Relaxed structures: CaMgYZn

In CaMgYZn, every Mg atom was replaced by Al, Ag or Cd. Each began in the structure of CaMgYZn, and the atoms and the lattice relaxed within its symmetry.

CaMgYZn (P4mm), relaxed in r2SCAN (our DFT code):
{"group": "P4mm", "cell": {"a": 3.597, "c": 8.171}, "sites": [["Ca", "1a", 0, 0, 0.0066], ["Mg", "1b", 0.5, 0.5, 0.7182], ["Y", "1a", 0, 0, 0.4425], ["Zn", "1b", 0.5, 0.5, 0.2373]]}

CaMgYZn (P4mm), relaxed in PBEsol (our DFT code):
{"group": "P4mm", "cell": {"a": 3.562, "c": 8.044}, "sites": [["Ca", "1a", 0, 0, 0.0062], ["Mg", "1b", 0.5, 0.5, 0.7168], ["Y", "1a", 0, 0, 0.4429], ["Zn", "1b", 0.5, 0.5, 0.2387]]}

CaMgYZn (P4mm), relaxed in LDA (VASP):
{"group": "P4mm", "cell": {"a": 3.514, "c": 7.902}, "sites": [["Ca", "1a", 0, 0, 0.0066], ["Mg", "1b", 0.5, 0.5, 0.7175], ["Y", "1a", 0, 0, 0.4428], ["Zn", "1b", 0.5, 0.5, 0.2377]]}

CaMgYZn (P4mm), relaxed in SOGGA (VASP):
{"group": "P4mm", "cell": {"a": 3.559, "c": 8.031}, "sites": [["Ca", "1a", 0, 0, 0.0058], ["Mg", "1b", 0.5, 0.5, 0.7164], ["Y", "1a", 0, 0, 0.4431], ["Zn", "1b", 0.5, 0.5, 0.2393]]}

CaAlYZn (P4mm), relaxed in PBEsol (our DFT code):
{"group": "P4mm", "cell": {"a": 3.557, "c": 7.348}, "sites": [["Al", "1b", 0.5, 0.5, 0.7135], ["Ca", "1a", 0, 0, 0.984], ["Y", "1a", 0, 0, 0.4673], ["Zn", "1b", 0.5, 0.5, 0.2398]]}

CaAlYZn (P4mm), relaxed in LDA (VASP):
{"group": "P4mm", "cell": {"a": 3.506, "c": 7.276}, "sites": [["Al", "1b", 0.5, 0.5, 0.7146], ["Ca", "1a", 0, 0, 0.9853], ["Y", "1a", 0, 0, 0.4664], ["Zn", "1b", 0.5, 0.5, 0.2383]]}

CaAlYZn (P4mm), relaxed in SOGGA (VASP):
{"group": "P4mm", "cell": {"a": 3.549, "c": 7.334}, "sites": [["Al", "1b", 0.5, 0.5, 0.7133], ["Ca", "1a", 0, 0, 0.984], ["Y", "1a", 0, 0, 0.4673], ["Zn", "1b", 0.5, 0.5, 0.2399]]}

CaAgYZn (P4mm), relaxed in PBEsol (our DFT code):
{"group": "P4mm", "cell": {"a": 3.578, "c": 7.229}, "sites": [["Ag", "1b", 0.5, 0.5, 0.7071], ["Ca", "1a", 0, 0, 0.9795], ["Y", "1a", 0, 0, 0.4724], ["Zn", "1b", 0.5, 0.5, 0.2457]]}

CaAgYZn (P4mm), relaxed in LDA (VASP):
{"group": "P4mm", "cell": {"a": 3.527, "c": 7.118}, "sites": [["Ag", "1b", 0.5, 0.5, 0.7088], ["Ca", "1a", 0, 0, 0.9794], ["Y", "1a", 0, 0, 0.4725], ["Zn", "1b", 0.5, 0.5, 0.2439]]}

CaAgYZn (P4mm), relaxed in SOGGA (VASP):
{"group": "P4mm", "cell": {"a": 3.57, "c": 7.218}, "sites": [["Ag", "1b", 0.5, 0.5, 0.706], ["Ca", "1a", 0, 0, 0.9796], ["Y", "1a", 0, 0, 0.4726], ["Zn", "1b", 0.5, 0.5, 0.2465]]}

CaCdYZn (P4mm), relaxed in PBEsol (our DFT code):
{"group": "P4mm", "cell": {"a": 3.64, "c": 7.323}, "sites": [["Ca", "1a", 0, 0, 0.9871], ["Cd", "1b", 0.5, 0.5, 0.7125], ["Y", "1a", 0, 0, 0.4605], ["Zn", "1b", 0.5, 0.5, 0.2444]]}

CaCdYZn (P4mm), relaxed in LDA (VASP):
{"group": "P4mm", "cell": {"a": 3.586, "c": 7.213}, "sites": [["Ca", "1a", 0, 0, 0.9874], ["Cd", "1b", 0.5, 0.5, 0.7142], ["Y", "1a", 0, 0, 0.4602], ["Zn", "1b", 0.5, 0.5, 0.2427]]}

CaCdYZn (P4mm), relaxed in SOGGA (VASP):
{"group": "P4mm", "cell": {"a": 3.633, "c": 7.305}, "sites": [["Ca", "1a", 0, 0, 0.9871], ["Cd", "1b", 0.5, 0.5, 0.7119], ["Y", "1a", 0, 0, 0.4608], ["Zn", "1b", 0.5, 0.5, 0.2448]]}

CaCdYZn (P4mm), held on the lattice of CaMgYZn, relaxed in r2SCAN (our DFT code):
{"group": "P4mm", "cell": {"a": 3.597, "c": 8.171}, "sites": [["Ca", "1a", 0, 0, 0.9928], ["Cd", "1b", 0.5, 0.5, 0.7161], ["Y", "1a", 0, 0, 0.4546], ["Zn", "1b", 0.5, 0.5, 0.2412]]}

CaCdYZn (P4mm), held on the lattice of CaMgYZn, relaxed in PBEsol (our DFT code):
{"group": "P4mm", "cell": {"a": 3.563, "c": 8.043}, "sites": [["Ca", "1a", 0, 0, 0.9922], ["Cd", "1b", 0.5, 0.5, 0.715], ["Y", "1a", 0, 0, 0.4555], ["Zn", "1b", 0.5, 0.5, 0.242]]}

CaCdYZn (P4mm), held on the lattice of CaMgYZn, relaxed in LDA (VASP):
{"group": "P4mm", "cell": {"a": 3.514, "c": 7.903}, "sites": [["Ca", "1a", 0, 0, 0.9919], ["Cd", "1b", 0.5, 0.5, 0.7161], ["Y", "1a", 0, 0, 0.4557], ["Zn", "1b", 0.5, 0.5, 0.2408]]}

CaCdYZn (P4mm), held on the lattice of CaMgYZn, relaxed in SOGGA (VASP):
{"group": "P4mm", "cell": {"a": 3.559, "c": 8.031}, "sites": [["Ca", "1a", 0, 0, 0.992], ["Cd", "1b", 0.5, 0.5, 0.7142], ["Y", "1a", 0, 0, 0.4558], ["Zn", "1b", 0.5, 0.5, 0.2425]]}
